Relaxed structures: Pb2SSe

In Pb2SSe, every Pb atom was replaced by Ge, Cd, Sn or Hg. Each began in the structure of Pb2SSe, and the atoms and the lattice relaxed within its symmetry.

Ge2SSe (R-3m), unstable to distortion according to a learned potential, relaxed in PBE (GPAW):
{"group": "R-3m", "cell": {"a": 3.919, "c": 19.189}, "sites": [["Ge", "6c", 0, 0, 0.2465], ["S", "3b", 0, 0, 0.5], ["Se", "3a", 0, 0, 0]]}
